Relaxed structures: Nb4VC2N3

A uniaxial stress strained Nb4VC2N3 along [11-20]. Positive strain is tensile. Indices refer to the conventional cell of the ordered crystal (P-6m2). The atoms and the rest of the lattice relaxed, so that the only stress is the imposed one.

Nb4VC2N3 (P-6m2), -0.75% uniaxial strain along [11-20], relaxed in PBEsol (Quantum ESPRESSO):
{"group": "Amm2", "cell": {"a": 14.013, "b": 2.915, "c": 5.101}, "sites": [["C", "4c", 0.4075, 0, 0.6656], ["N", "2a", 0, 0, 0.6669], ["N", "4c", 0.2012, 0, 0.6667], ["Nb", "4c", 0.1019, 0, 0.334], ["Nb", "4c", 0.3068, 0, 0.3339], ["V", "2b", 0.5, 0, 0.3325]]}

Nb4VC2N3 (P-6m2), -1.5% uniaxial strain along [11-20], relaxed in PBEsol (Quantum ESPRESSO):
{"group": "Amm2", "cell": {"a": 14.025, "b": 2.893, "c": 5.115}, "sites": [["C", "4c", 0.4075, 0, 0.6646], ["N", "2a", 0, 0, 0.6671], ["N", "4c", 0.2012, 0, 0.6668], ["Nb", "4c", 0.1019, 0, 0.3347], ["Nb", "4c", 0.3067, 0, 0.3345], ["V", "2b", 0.5, 0, 0.3317]]}

Nb4VC2N3 (P-6m2), -2.25% uniaxial strain along [11-20], relaxed in PBEsol (Quantum ESPRESSO):
{"group": "Amm2", "cell": {"a": 14.037, "b": 2.871, "c": 5.13}, "sites": [["C", "4c", 0.4076, 0, 0.6636], ["N", "2a", 0, 0, 0.6673], ["N", "4c", 0.2012, 0, 0.6668], ["Nb", "4c", 0.1018, 0, 0.3354], ["Nb", "4c", 0.3067, 0, 0.3351], ["V", "2b", 0.5, 0, 0.3309]]}

Nb4VC2N3 (P-6m2), -2.25% uniaxial strain along [11-20], other dimensions held, relaxed in PBEsol (Quantum ESPRESSO):
{"group": "Amm2", "cell": {"a": 14.002, "b": 2.871, "c": 5.087}, "sites": [["C", "4c", 0.4077, 0, 0.6645], ["N", "2a", 0, 0, 0.667], ["N", "4c", 0.2014, 0, 0.6666], ["Nb", "4c", 0.1019, 0, 0.3348], ["Nb", "4c", 0.3067, 0, 0.3347], ["V", "2b", 0.5, 0, 0.3318]]}
